Relaxed structures from a DFT study of vanadium (V, which isn't a vacancy) on B's site in BN (P63/mmc)

They can include metastable forms and reference structures, such as a clean host or a free molecule. Learned potentials proposed many of the starting structures, and made any amorphous part.

A periodic cell (B47N48V, charge +2), relaxed in r2SCAN+rVV10:
96
Lattice="3.7508 -6.4965 6.5286 -7.5016 0 6.5286 -5.001 -8.662 0" pbc="T T T"
V -4.993 -7.229 0.731
N -3.638 -8.006 1.502
B -3.717 -9.458 1.637
B -2.419 -7.21 1.632
N -2.494 -5.776 1.644
B -3.705 -5.004 1.632
B -1.27 -0.785 1.645
B -1.232 -5.049 1.668
N -3.749 -3.59 1.681
N -1.249 -3.611 1.677
B -2.494 -2.891 1.69
B 0.005 -2.905 1.67
N -2.516 -1.456 1.688
N 0.004 -1.449 1.653
B -3.761 -12.265 4.882
N -5.001 -11.549 4.886
N -2.502 -11.548 4.884
B -7.499 -10.108 4.888
B -5.002 -10.103 4.88
B -2.503 -10.094 4.869
N -8.751 -9.384 4.882
N -6.251 -9.384 4.874
N -3.751 -9.383 4.863
N -1.25 -9.384 4.87
B -8.741 -7.945 4.874
B -6.248 -7.941 4.874
B -3.752 -7.937 4.873
B -1.253 -7.938 4.875
N -7.5 -7.219 4.863
N -5.001 -7.219 4.872
N -2.5 -7.219 4.868
N 0 -7.218 4.876
B -7.497 -5.775 4.873
B -4.999 -5.777 4.878
B -2.503 -5.776 4.882
B -0.012 -5.778 4.878
N -6.25 -5.054 4.87
N -3.75 -5.053 4.877
N -1.251 -5.053 4.884
N 1.249 -5.052 4.89
B -6.249 -3.613 4.88
B -3.749 -3.611 4.889
B -1.253 -3.61 4.891
N -5 -2.889 4.881
N -2.5 -2.888 4.893
B -4.992 -1.452 4.882
N -2.603 -14.494 8.029
N -1.252 -12.153 8.007
B -3.824 -13.701 8.159
N -6.255 -12.271 8.184
N -3.758 -12.267 8.165
B -7.502 -11.552 8.178
B -5.02 -11.537 8.181
B -2.55 -11.492 8.151
N -9.977 -10.133 8.198
N -7.492 -10.111 8.177
N -5.003 -10.103 8.177
N -2.515 -10.079 8.193
B -8.729 -9.397 8.185
B -6.248 -9.38 8.173
B -3.769 -9.361 8.183
B -1.257 -9.367 8.198
N -8.716 -7.949 8.191
N -6.242 -7.941 8.176
N -3.757 -7.929 8.179
N -1.258 -7.936 8.194
B -7.473 -7.214 8.185
B -5.002 -7.211 8.173
B -2.511 -7.213 8.182
B -0.018 -7.221 8.203
N -7.499 -5.774 8.188
N -5.006 -5.772 8.183
N -2.513 -5.775 8.191
N -0.031 -5.776 8.2
B -6.249 -5.054 8.181
B -3.758 -5.056 8.175
B -1.279 -5.048 8.19
N -6.251 -3.613 8.192
N -3.746 -3.617 8.191
B -4.992 -2.914 8.191
B -7.466 -14.458 11.443
N -6.25 -13.714 11.415
B -6.242 -12.266 11.403
B -8.752 -12.23 11.439
N -7.5 -11.549 11.409
N -5 -11.55 11.401
B -7.501 -10.095 11.395
B -5 -10.106 11.402
N -6.25 -9.384 11.397
N -3.75 -9.384 11.408
B -3.751 -7.951 11.408
B -6.26 -7.945 11.398
N -5 -7.219 11.414
N -2.5 -7.22 11.421
B -5.037 -5.795 11.441
N -8.752 -13.714 11.67

A periodic cell (B47N48V, atomic moments summing to 1.8 μB), relaxed in r2SCAN+rVV10:
96
Lattice="3.7508 -6.4965 6.5286 -7.5016 0 6.5286 -5.001 -8.662 0" pbc="T T T"
N -3.749 -3.59 1.494
B -2.505 -2.886 1.501
N -2.518 -1.457 1.488
B -3.72 -9.408 1.646
N -2.502 -5.776 1.644
B -1.256 -5.054 1.596
B -3.755 -5.023 1.629
N -1.252 -3.61 1.559
B -0.003 -2.885 1.592
N -0.001 -1.444 1.637
B -1.278 -0.736 1.619
B -2.467 -7.235 1.651
N -6.365 -8 1.785
N -3.636 -8.009 1.807
N -5.008 -5.647 1.802
V -5.007 -7.223 2.784
B -3.749 -12.273 4.899
N -2.499 -11.551 4.892
N -5.001 -11.55 4.914
B -7.508 -10.108 4.908
B -2.494 -10.112 4.911
N -8.752 -9.383 4.881
N -1.249 -9.384 4.874
B -8.761 -7.941 4.91
B -1.242 -7.943 4.894
N 0.001 -7.217 4.862
B -2.494 -5.771 4.945
B 0.003 -5.774 4.883
N -1.25 -5.052 4.901
N 1.25 -5.052 4.88
B -6.254 -3.601 4.904
B -3.751 -3.603 4.907
B -1.25 -3.609 4.902
N -5.001 -2.887 4.88
N -2.5 -2.887 4.892
B -5.005 -1.441 4.869
B -5 -10.113 4.956
N -6.252 -9.388 4.967
N -3.749 -9.388 4.966
B -6.276 -7.954 5.005
B -3.725 -7.955 5.001
N -7.506 -7.217 4.966
N -5 -7.219 4.975
N -2.495 -7.217 4.957
B -7.508 -5.77 4.952
B -5.001 -5.746 5.003
N -6.254 -5.048 4.967
N -3.748 -5.05 4.964
B -1.257 -9.376 8.044
N -1.262 -7.935 8.049
B -0.012 -7.218 8.038
N -6.256 -12.272 8.124
B -7.501 -11.553 8.121
B -5.003 -11.55 8.142
N -9.981 -10.135 8.075
N -7.494 -10.112 8.114
N -5.004 -10.104 8.127
N -2.521 -10.075 8.063
B -8.741 -9.392 8.092
B -6.25 -9.386 8.124
B -3.762 -9.368 8.098
N -8.717 -7.947 8.082
N -6.242 -7.941 8.118
N -3.759 -7.928 8.106
B -7.487 -7.219 8.11
B -5.003 -7.211 8.133
B -2.506 -7.215 8.092
N -7.503 -5.775 8.129
N -5.01 -5.771 8.135
N -2.516 -5.775 8.108
N -0.037 -5.775 8.055
B -3.758 -5.056 8.129
B -1.271 -5.053 8.093
B -6.259 -5.049 8.135
N -6.253 -3.611 8.126
N -3.747 -3.62 8.119
B -4.994 -2.903 8.105
B -3.788 -13.727 8.168
N -3.758 -12.268 8.188
B -2.509 -11.513 8.177
B -7.505 -14.435 11.405
N -8.752 -13.715 11.4
N -6.252 -13.714 11.415
B -8.75 -12.274 11.412
B -6.254 -12.271 11.416
N -7.501 -11.549 11.399
N -5.001 -11.549 11.431
B -7.499 -10.107 11.392
B -5.002 -10.105 11.403
N -6.25 -9.383 11.378
N -3.752 -9.382 11.4
B -6.249 -7.94 11.383
B -3.751 -7.938 11.39
N -5 -7.217 11.385
N -2.501 -7.217 11.39
B -5 -5.774 11.405

A periodic cell (B47N48V, charge -2), relaxed in r2SCAN+rVV10:
96
Lattice="3.7508 -6.4965 6.5286 -7.5016 0 6.5286 -5.001 -8.662 0" pbc="T T T"
N -3.629 -8.011 1.277
B -3.717 -9.389 1.519
B -2.481 -7.245 1.522
B -3.766 -5.025 1.531
B -1.28 -0.723 1.53
N -2.502 -5.776 1.555
N 0.001 -1.444 1.551
B -1.261 -5.057 1.661
N -1.251 -3.61 1.708
B -0.001 -2.878 1.658
N -3.748 -3.594 1.787
B -2.505 -2.885 1.778
N -2.511 -1.455 1.783
B -3.76 -12.265 4.843
N -2.519 -11.54 4.84
N 1.233 -5.041 4.843
N -5.014 -11.541 4.873
B -7.51 -10.1 4.932
B -5.007 -10.101 4.89
B -2.504 -10.114 4.889
N -8.755 -9.382 4.941
N -6.256 -9.379 4.915
N -3.756 -9.381 4.897
N -1.25 -9.385 4.927
B -8.759 -7.93 4.899
B -6.251 -7.937 4.896
B -3.75 -7.941 4.899
B -1.245 -7.944 4.931
N -7.496 -7.216 4.897
N -4.999 -7.218 4.898
N -2.501 -7.218 4.924
N 0.001 -7.219 4.932
B -7.496 -5.776 4.883
B -4.998 -5.777 4.903
B -2.498 -5.776 4.922
B 0.006 -5.768 4.901
N -6.245 -5.057 4.904
N -3.749 -5.055 4.926
N -1.255 -5.049 4.917
B -6.248 -3.614 4.909
B -3.753 -3.611 4.937
B -1.256 -3.606 4.909
N -5 -2.893 4.939
N -2.506 -2.884 4.942
B -5.013 -1.443 4.924
V -1.245 -13.717 6.706
N -2.628 -14.512 7.773
N -1.25 -12.118 7.766
B -3.77 -13.742 8.033
B -2.488 -11.517 8.032
N -3.749 -12.273 8.051
N -6.248 -12.274 8.212
B -7.495 -11.555 8.233
B -4.988 -11.558 8.17
N -9.981 -10.13 8.243
N -7.491 -10.112 8.238
N -4.998 -10.108 8.216
B -8.742 -9.39 8.243
B -6.244 -9.388 8.236
N -8.722 -7.945 8.248
N -6.242 -7.943 8.24
B -7.49 -7.222 8.242
B -5 -7.212 8.241
N -7.503 -5.776 8.215
N -5.008 -5.772 8.213
N -2.51 -5.775 8.239
B -3.754 -5.056 8.239
B -6.257 -5.05 8.222
N -6.25 -3.61 8.209
N -3.743 -3.618 8.222
B -4.99 -2.897 8.238
N -2.514 -10.081 8.269
B -3.753 -9.373 8.256
B -1.253 -9.378 8.301
N -3.756 -7.931 8.257
N -1.259 -7.935 8.312
B -2.504 -7.214 8.276
B -0.005 -7.218 8.297
N -0.027 -5.776 8.263
B -1.261 -5.057 8.252
N -8.752 -13.717 11.098
N -6.235 -13.702 11.387
B -8.752 -12.293 11.43
B -6.241 -12.268 11.379
N -7.483 -11.543 11.375
N -4.987 -11.547 11.395
B -7.496 -10.117 11.432
B -4.998 -10.108 11.419
N -6.247 -9.387 11.443
N -3.746 -9.397 11.419
B -3.749 -7.952 11.398
B -6.239 -7.941 11.438
N -4.997 -7.239 11.385
N -2.503 -7.241 11.403
B -4.982 -5.765 11.432
B -7.521 -14.425 11.462

A periodic cell (B47N48V, charge -2, atomic moments summing to 1.8 μB), relaxed in r2SCAN+rVV10:
96
Lattice="3.7508 -6.4965 6.5286 -7.5016 0 6.5286 -5.001 -8.662 0" pbc="T T T"
N -3.67 -7.989 1.165
N -3.757 -3.584 1.477
B -2.515 -2.881 1.484
N -2.526 -1.454 1.484
N -0.004 -1.435 1.55
N -2.514 -5.78 1.553
B -1.27 -5.057 1.574
N -1.259 -3.607 1.567
B -0.009 -2.872 1.573
B -3.78 -5.021 1.671
B -1.291 -0.715 1.667
N -6.374 -8.029 2.016
N -4.988 -5.617 2.035
V -4.678 -7.404 2.734
B -3.755 -7.945 4.636
B -5 -1.444 4.841
B -7.497 -10.101 4.912
B -2.517 -10.107 4.944
N -8.754 -9.381 4.858
N -1.255 -9.381 4.87
B -8.757 -7.934 4.876
B -1.259 -7.927 4.911
N -7.52 -7.209 4.948
N -2.481 -7.202 4.938
N 0.006 -7.214 4.912
B -7.512 -5.767 4.93
B 0.002 -5.772 4.946
N 1.254 -5.055 4.941
B -6.258 -3.607 4.894
B -3.75 -3.614 4.912
N -5.004 -2.887 4.87
N -2.5 -2.886 4.924
B -3.75 -12.274 4.974
N -5.001 -11.558 5
N -2.5 -11.558 4.955
B -4.989 -10.109 4.999
N -6.254 -9.386 4.975
N -3.754 -9.411 4.974
B -6.261 -7.93 4.966
N -5.025 -7.204 5.007
B -5.015 -5.773 4.966
B -2.495 -5.783 4.969
N -6.267 -5.04 4.963
N -3.751 -5.047 4.968
N -1.244 -5.049 4.971
B -1.248 -3.61 4.968
B -11.228 -9.379 7.905
B -9.995 -7.245 7.905
N -9.985 -10.132 8.008
B -8.747 -9.389 8.047
N -8.722 -7.946 8.012
N -1.268 -7.93 8.044
N -7.498 -10.111 8.137
N -2.519 -10.081 8.12
B -6.249 -9.387 8.15
B -3.757 -9.373 8.114
B -1.264 -9.373 8.054
N -6.247 -7.942 8.144
N -3.764 -7.93 8.105
B -7.495 -7.221 8.101
B -5.005 -7.213 8.125
B -2.514 -7.215 8.074
B -0.015 -7.214 8.06
N -7.508 -5.775 8.118
N -5.014 -5.769 8.142
N -2.518 -5.772 8.113
N -0.033 -5.772 8.128
B -3.761 -5.055 8.137
B -1.265 -5.054 8.136
B -6.265 -5.047 8.13
N -6.256 -3.607 8.115
N -3.75 -3.616 8.146
B -4.997 -2.894 8.1
N -6.254 -12.271 8.183
B -7.499 -11.552 8.155
B -4.989 -11.556 8.228
N -5.004 -10.105 8.177
B -3.762 -13.743 8.348
N -3.753 -12.272 8.35
B -2.484 -11.524 8.351
N -2.5 -7.219 11.348
B -7.506 -14.435 11.395
N -8.753 -13.715 11.39
N -6.257 -13.71 11.367
B -8.756 -12.274 11.435
B -6.261 -12.268 11.398
N -7.508 -11.546 11.402
N -5.012 -11.542 11.419
B -7.515 -10.099 11.4
B -5.009 -10.1 11.403
N -6.256 -9.379 11.393
N -3.757 -9.378 11.395
B -6.253 -7.935 11.415
B -3.751 -7.935 11.379
N -5 -7.216 11.4
B -4.998 -5.772 11.431

A periodic cell (B47N48V, charge -2, atomic moments summing to 3 μB), relaxed in r2SCAN+rVV10:
96
Lattice="3.7508 -6.4965 6.5286 -7.5016 0 6.5286 -5.001 -8.662 0" pbc="T T T"
N -3.682 -7.999 1.276
B -3.786 -5.035 1.412
B -3.739 -9.369 1.539
N -2.508 -5.782 1.463
B -1.27 -5.059 1.55
B -2.51 -2.874 1.505
N -2.515 -1.444 1.55
N -1.26 -3.61 1.574
B -0.011 -2.873 1.629
N -0.01 -1.444 1.664
B -1.276 -0.7 1.762
N -6.354 -8.002 2.09
V -4.716 -7.126 2.809
B -3.756 -7.968 4.825
B -5.019 -5.772 4.824
B -3.75 -12.277 4.949
N -2.502 -11.56 4.925
B -7.5 -10.105 4.926
B -2.508 -10.118 4.939
N -8.752 -9.381 4.888
N -1.256 -9.384 4.878
B -8.755 -7.934 4.901
B -1.254 -7.937 4.885
N -7.512 -7.211 4.948
N -2.493 -7.213 4.894
N 0.001 -7.217 4.889
B -7.511 -5.766 4.924
B -2.498 -5.775 4.914
B 0.003 -5.775 4.92
N -1.246 -5.053 4.925
N 1.253 -5.058 4.929
N -6.274 -5.037 4.929
N -3.743 -5.047 4.892
B -6.259 -3.607 4.894
B -3.75 -3.613 4.887
B -1.25 -3.612 4.937
N -5.002 -2.885 4.872
N -2.499 -2.887 4.915
B -5.001 -1.442 4.872
N -5.002 -11.56 4.97
B -4.999 -10.117 4.993
N -6.253 -9.393 4.99
N -3.751 -9.416 5.001
B -6.262 -7.945 4.952
N -5.012 -7.223 4.996
B -10.006 -7.26 7.912
N -1.264 -12.179 7.977
N 0.001 -10.077 7.959
B -1.26 -9.377 8.029
N -8.724 -7.952 8.04
B -2.487 -11.538 8.105
N -2.522 -10.076 8.08
B -8.75 -9.393 8.12
B -3.758 -9.373 8.128
N -3.761 -7.929 8.132
N -1.265 -7.933 8.065
B -7.497 -7.226 8.107
B -5.005 -7.214 8.146
B -2.508 -7.215 8.103
B -0.009 -7.215 8.093
N -7.509 -5.779 8.12
N -2.514 -5.774 8.124
N -0.022 -5.775 8.134
B -1.257 -5.058 8.141
B -6.265 -5.05 8.147
N -6.256 -12.276 8.186
N -3.755 -12.272 8.249
B -7.501 -11.557 8.181
B -4.991 -11.56 8.201
N -9.988 -10.13 8.156
N -7.497 -10.115 8.171
N -5.004 -10.107 8.172
B -6.249 -9.39 8.164
N -6.246 -7.944 8.156
N -5.013 -5.773 8.153
B -3.76 -5.057 8.152
N -6.258 -3.612 8.167
N -3.751 -3.619 8.176
B -5.001 -2.894 8.18
B -3.745 -13.741 8.333
B -7.504 -14.435 11.441
N -8.752 -13.716 11.407
N -6.254 -13.71 11.402
B -8.755 -12.278 11.447
B -6.259 -12.268 11.412
N -7.507 -11.547 11.402
N -5.012 -11.541 11.423
B -7.51 -10.104 11.403
B -5.007 -10.1 11.413
N -6.257 -9.38 11.396
N -3.757 -9.377 11.416
B -6.252 -7.937 11.418
B -3.751 -7.935 11.416
N -5.002 -7.216 11.423
N -2.501 -7.219 11.396
B -4.996 -5.773 11.443

A periodic cell (B47N48V, charge -4, atomic moments summing to 3 μB), relaxed in r2SCAN+rVV10:
96
Lattice="3.7508 -6.4965 6.5286 -7.5016 0 6.5286 -5.001 -8.662 0" pbc="T T T"
N -0.016 -1.458 1.399
B -3.742 -9.324 1.468
B -2.566 -7.264 1.515
N -2.504 -5.759 1.469
B -3.765 -5.023 1.539
N -3.753 -3.572 1.529
B -2.508 -2.883 1.547
B -0.008 -2.869 1.538
N -2.532 -1.46 1.541
B -1.283 -0.722 1.454
B -1.275 -5.058 1.563
N -1.258 -3.607 1.577
N -4.995 -5.66 1.653
V -4.672 -7.468 2.42
B -3.7 -7.968 4.373
B -6.247 -7.938 4.682
N -5.002 -7.213 4.668
B -5.001 -5.783 4.722
N -6.261 -9.391 4.829
N -7.515 -7.21 4.776
B -7.512 -5.773 4.793
N -6.26 -5.046 4.773
N -3.748 -5.046 4.813
B -6.261 -3.608 4.83
N -5.011 -11.551 4.945
B -7.509 -10.093 4.898
B -4.994 -10.1 4.882
B -2.524 -10.108 4.917
N -3.755 -9.404 4.861
N -1.257 -9.382 4.903
B -1.259 -7.926 4.905
N -2.481 -7.208 4.859
B -2.498 -5.789 4.871
B 0.003 -5.767 4.949
N -1.25 -5.046 4.931
B -3.759 -3.612 4.854
B -1.258 -3.605 4.923
N -5.01 -2.885 4.86
N -2.51 -2.884 4.909
B -3.756 -12.269 4.97
N -2.509 -11.554 4.98
N -8.763 -9.375 4.96
B -8.773 -7.917 4.952
N 0.005 -7.21 4.952
N 1.248 -5.048 4.972
B -5.025 -1.431 4.984
B -1.261 -12.291 5.09
N -9.993 -7.2 5.112
B 2.517 -5.756 5.096
N -6.257 -0.734 5.115
N -11.08 -8.035 7.255
N -2.598 -14.492 7.969
B -3.749 -13.738 8.078
N -3.756 -12.267 8.146
B -2.478 -11.536 8.129
N -2.519 -10.072 8.085
B -3.756 -9.37 8.13
B -1.26 -9.37 8.092
N -1.27 -7.928 8.136
B -0.014 -7.215 8.11
N -0.037 -5.774 8.119
N -6.254 -12.273 8.203
B -7.499 -11.551 8.237
B -4.988 -11.556 8.178
N -9.99 -10.118 8.204
N -7.494 -10.112 8.247
N -5.002 -10.103 8.181
B -8.755 -9.383 8.232
B -6.25 -9.387 8.216
N -8.741 -7.948 8.232
N -6.25 -7.943 8.216
N -3.764 -7.927 8.171
B -7.518 -7.227 8.209
B -5.011 -7.211 8.195
B -2.514 -7.21 8.163
N -7.507 -5.776 8.163
N -5.012 -5.77 8.209
N -2.519 -5.77 8.198
B -1.264 -5.056 8.184
B -6.268 -5.046 8.184
B -3.762 -5.05 8.226
N -6.254 -3.61 8.158
N -3.749 -3.612 8.242
B -5.003 -2.874 8.21
N -5.01 -11.541 11.382
B -5.008 -10.101 11.402
N -6.258 -9.378 11.443
N -3.759 -9.38 11.391
B -6.259 -12.281 11.532
N -7.511 -11.543 11.546
B -7.517 -10.106 11.472
B -6.247 -7.928 11.485
B -3.739 -7.927 11.536
N -5.003 -7.213 11.538
N -8.763 -13.706 11.731
B -7.486 -14.44 12.196

A periodic cell (B47N48V, charge -3, atomic moments summing to 1 μB), relaxed in r2SCAN+rVV10:
96
Lattice="3.7508 -6.4965 6.5286 -7.5016 0 6.5286 -5.001 -8.662 0" pbc="T T T"
B -2.584 -7.287 1.445
N -2.521 -5.764 1.481
N -3.756 -3.565 1.523
B -2.51 -2.874 1.534
N -2.53 -1.448 1.541
N 0.01 -1.418 1.49
B -1.284 -5.057 1.561
B -3.757 -5.011 1.607
N -1.255 -3.595 1.589
B -0.005 -2.861 1.584
B -1.283 -0.713 1.576
N -6.333 -7.998 1.78
N -4.97 -5.663 1.862
V -4.583 -7.473 2.456
B -3.734 -7.956 4.39
N -5.019 -7.207 4.734
N -3.758 -9.402 4.833
N -1.254 -9.383 4.846
B -6.26 -7.925 4.831
N -2.487 -7.207 4.816
B -5.011 -5.777 4.831
N -2.507 -11.55 4.947
B -7.511 -10.092 4.91
B -4.991 -10.1 4.901
B -2.521 -10.105 4.879
N -6.258 -9.378 4.879
B -1.261 -7.928 4.856
N -7.512 -7.21 4.894
N 0.003 -7.214 4.916
B -7.51 -5.77 4.884
B -2.497 -5.79 4.88
B 0.003 -5.771 4.929
N -3.754 -5.051 4.873
N -6.258 -5.046 4.891
N -1.249 -5.047 4.931
N 1.247 -5.049 4.949
B -6.256 -3.607 4.869
B -3.757 -3.613 4.876
B -1.255 -3.607 4.932
N -5.005 -2.887 4.861
N -2.508 -2.881 4.907
B -5.023 -1.434 4.944
B -3.753 -12.269 4.956
N -5.009 -11.551 4.953
N -8.761 -9.378 4.95
B -8.774 -7.92 4.973
N -11.131 -8.033 7.174
B -11.209 -9.364 7.792
N -9.986 -10.121 8.056
N -2.512 -10.085 8.13
B -8.742 -9.385 8.112
B -3.754 -9.375 8.138
B -1.263 -9.366 8.095
N -8.747 -7.959 8.111
N -3.769 -7.93 8.149
N -1.273 -7.925 8.112
B -7.529 -7.229 8.146
B -2.519 -7.209 8.136
B -0.02 -7.211 8.113
N -7.518 -5.774 8.138
N -6.261 -3.604 8.145
N -6.254 -12.273 8.204
B -7.5 -11.551 8.198
B -4.99 -11.556 8.215
N -7.493 -10.115 8.178
N -5.001 -10.106 8.18
B -6.25 -9.388 8.176
N -6.26 -7.944 8.167
B -5.018 -7.216 8.163
N -5.019 -5.771 8.181
N -2.522 -5.769 8.166
N -0.031 -5.773 8.154
B -1.266 -5.054 8.181
B -6.275 -5.05 8.161
B -3.767 -5.05 8.195
N -3.754 -3.611 8.204
B -5.004 -2.882 8.153
B -3.753 -13.732 8.254
N -3.747 -12.268 8.271
B -2.471 -11.542 8.269
N -5.006 -11.543 11.403
B -7.513 -10.108 11.427
B -5.005 -10.104 11.397
N -6.254 -9.38 11.411
N -3.754 -9.383 11.389
B -6.247 -7.932 11.45
B -6.257 -12.284 11.508
N -7.508 -11.547 11.503
B -3.738 -7.931 11.482
N -5 -7.214 11.502
N -6.247 -13.701 11.598
B -8.762 -12.288 11.558
N -2.506 -7.23 11.573
B -4.988 -5.758 11.56
N -8.769 -13.704 11.665
B -7.5 -14.439 12.107

A periodic cell (B47N48V, charge -3, atomic moments summing to 2.4 μB), relaxed in r2SCAN+rVV10:
96
Lattice="3.7508 -6.4965 6.5286 -7.5016 0 6.5286 -5.001 -8.662 0" pbc="T T T"
V -4.679 -7.483 0.593
N -6.348 -7.999 1.544
B -3.771 -5.027 1.597
B -2.554 -7.259 1.69
N -2.509 -5.759 1.721
B -1.274 -5.057 1.685
N -1.253 -3.602 1.706
B -0.003 -2.87 1.725
B -1.279 -0.706 1.744
N -3.752 -3.58 1.759
B -2.51 -2.88 1.771
N -2.523 -1.455 1.796
N 0.008 -1.439 1.816
B -3.713 -9.363 1.968
N -3.653 -7.994 2.262
B -8.76 -7.92 4.783
B -6.252 -7.929 4.833
B -3.757 -7.937 4.803
N -7.494 -7.21 4.791
B -7.501 -5.772 4.791
N -6.25 -5.052 4.837
B -6.253 -3.611 4.834
B -5.019 -1.441 4.849
B -3.76 -12.267 4.909
N -5.014 -11.545 4.922
N -2.515 -11.542 4.882
B -7.516 -10.095 4.884
B -5.011 -10.099 4.905
B -2.513 -10.105 4.906
N -8.757 -9.379 4.866
N -6.259 -9.377 4.88
N -3.762 -9.384 4.922
N -1.257 -9.383 4.901
B -1.258 -7.939 4.914
N -5.006 -7.213 4.884
N -2.502 -7.215 4.918
N -0.006 -7.217 4.924
B -5.005 -5.78 4.858
B -2.506 -5.778 4.905
B -0.005 -5.771 4.925
N -3.754 -5.055 4.893
N -1.258 -5.049 4.932
N 1.232 -5.045 4.902
B -3.759 -3.613 4.883
B -1.261 -3.605 4.922
N -5.002 -2.895 4.859
N -2.51 -2.884 4.911
N -1.229 -12.142 7.799
N -3.749 -12.269 8.035
B -2.466 -11.54 8.008
B -3.753 -13.739 8.102
N -6.251 -12.271 8.128
B -7.494 -11.551 8.139
B -4.984 -11.557 8.099
N -7.491 -10.11 8.123
N -4.997 -10.104 8.116
B -6.245 -9.386 8.112
N -8.736 -7.951 8.105
N -6.25 -7.942 8.112
B -7.514 -7.225 8.109
B -5.008 -7.214 8.141
N -5.011 -5.772 8.147
N -3.744 -3.616 8.149
N -2.512 -10.083 8.192
B -8.747 -9.383 8.173
B -3.749 -9.374 8.165
B -1.256 -9.373 8.237
N -3.761 -7.93 8.172
N -1.266 -7.929 8.234
B -2.509 -7.211 8.207
N -7.504 -5.774 8.152
N -2.518 -5.772 8.176
N -0.036 -5.773 8.203
B -3.758 -5.054 8.166
B -1.264 -5.055 8.189
B -6.264 -5.048 8.167
N -6.25 -3.607 8.213
B -4.992 -2.891 8.208
N -9.982 -10.131 8.28
B -0.011 -7.213 8.256
N -6.223 -13.696 11.261
B -6.244 -12.282 11.285
N -7.501 -11.544 11.339
N -4.995 -11.54 11.293
B -5.002 -10.105 11.341
N -3.753 -9.39 11.346
N -8.764 -13.707 11.385
B -8.758 -12.277 11.409
B -7.505 -10.114 11.388
N -6.255 -9.382 11.381
B -6.247 -7.936 11.421
B -3.736 -7.937 11.362
N -5.005 -7.222 11.409
N -2.502 -7.242 11.368
B -4.998 -5.761 11.44
B -7.458 -14.427 11.742

A periodic cell (B47N48V, charge -3, atomic moments summing to 3.6 μB), relaxed in r2SCAN+rVV10:
96
Lattice="3.7508 -6.4965 6.5286 -7.5016 0 6.5286 -5.001 -8.662 0" pbc="T T T"
N -2.505 -5.751 1.387
N -0.024 -1.454 1.388
B -1.274 -5.051 1.496
B -3.771 -5.022 1.524
N -1.263 -3.603 1.522
B -2.516 -2.88 1.479
B -0.014 -2.87 1.5
N -2.538 -1.456 1.487
B -1.288 -0.721 1.526
N -6.333 -8.009 1.748
N -4.983 -5.669 1.757
V -4.539 -7.487 2.492
B -3.734 -7.952 4.676
B -6.265 -7.939 4.794
N -7.513 -7.212 4.83
N -5.014 -7.212 4.764
B -7.511 -5.771 4.814
B -5.005 -5.769 4.771
N -6.259 -5.046 4.794
B -6.259 -3.605 4.827
N -5.01 -11.549 4.924
B -7.515 -10.095 4.91
B -5.004 -10.104 4.908
B -2.511 -10.111 4.926
N -6.261 -9.386 4.885
N -3.756 -9.401 4.92
N -1.256 -9.382 4.9
B -1.252 -7.933 4.904
N -2.486 -7.208 4.91
N 0.003 -7.212 4.912
B -2.499 -5.776 4.883
B 0.003 -5.769 4.918
N -3.749 -5.046 4.85
N -1.251 -5.046 4.899
N 1.246 -5.048 4.949
B -3.759 -3.607 4.858
B -1.258 -3.604 4.9
N -5.007 -2.884 4.853
N -2.508 -2.882 4.896
B -3.754 -12.27 4.95
N -2.508 -11.552 4.958
N -8.762 -9.377 4.968
B -8.777 -7.921 4.965
B -5.026 -1.432 4.974
N -9.998 -7.204 5.1
N -6.258 -0.733 5.1
N -11.089 -8.036 7.248
B -11.249 -9.349 7.932
B -10.033 -7.241 7.932
N -0.01 -10.069 8.003
N -2.521 -10.081 8.099
B -3.758 -9.374 8.137
B -1.266 -9.371 8.069
N -1.275 -7.927 8.1
B -2.517 -7.209 8.142
B -0.02 -7.213 8.083
N -7.509 -5.772 8.111
N -0.034 -5.772 8.123
B -6.268 -5.045 8.145
N -6.259 -3.607 8.117
B -3.742 -13.743 8.218
N -6.256 -12.271 8.206
N -3.751 -12.272 8.242
B -7.503 -11.55 8.225
B -4.988 -11.559 8.21
B -2.472 -11.545 8.208
N -9.996 -10.116 8.168
N -7.5 -10.109 8.227
N -5.005 -10.105 8.186
B -8.757 -9.382 8.189
B -6.253 -9.386 8.205
N -8.741 -7.943 8.168
N -6.254 -7.941 8.195
N -3.768 -7.928 8.151
B -7.515 -7.22 8.168
B -5.013 -7.211 8.179
N -5.014 -5.769 8.184
N -2.521 -5.769 8.17
B -1.265 -5.054 8.174
B -3.764 -5.048 8.202
N -3.755 -3.609 8.221
B -5.008 -2.877 8.181
N -5.008 -11.543 11.373
B -7.51 -10.11 11.449
B -5.006 -10.103 11.38
N -6.257 -9.379 11.411
N -3.757 -9.38 11.374
B -6.257 -12.283 11.515
N -7.51 -11.547 11.518
B -6.245 -7.931 11.454
B -3.739 -7.929 11.517
N -5.003 -7.213 11.518
B -8.76 -12.291 11.594
B -4.987 -5.759 11.592
N -8.769 -13.706 11.722
B -7.495 -14.44 12.163
